Relaxed structures: Ga3Al2As5

In Ga3Al2As5, every As atom was replaced by P or Sb. Each began in the structure of Ga3Al2As5, and the atoms and the lattice relaxed within its symmetry.

Ga3Al2As5 (R3m), relaxed in PBE (VASP):
{"group": "R3m", "cell": {"a": 4.061, "c": 49.706}, "sites": [["Al", "3a", 0, 0, 0.6001], ["Al", "3a", 0, 0, 0], ["As", "3a", 0, 0, 0.15], ["As", "3a", 0, 0, 0.3497], ["As", "3a", 0, 0, 0.5502], ["As", "3a", 0, 0, 0.75], ["As", "3a", 0, 0, 0.95], ["Ga", "3a", 0, 0, 0.2001], ["Ga", "3a", 0, 0, 0.3999], ["Ga", "3a", 0, 0, 0.8]]}

Ga3Al2P5 (R3m), held on the lattice of Ga3Al2As5, relaxed in PBE (VASP):
{"group": "R3m", "cell": {"a": 4.061, "c": 49.706}, "sites": [["Al", "3a", 0, 0, 0.6001], ["Al", "3a", 0, 0, 0.9999], ["Ga", "3a", 0, 0, 0.2001], ["Ga", "3a", 0, 0, 0.3999], ["Ga", "3a", 0, 0, 0.8001], ["P", "3a", 0, 0, 0.1501], ["P", "3a", 0, 0, 0.3496], ["P", "3a", 0, 0, 0.5503], ["P", "3a", 0, 0, 0.75], ["P", "3a", 0, 0, 0.95]]}
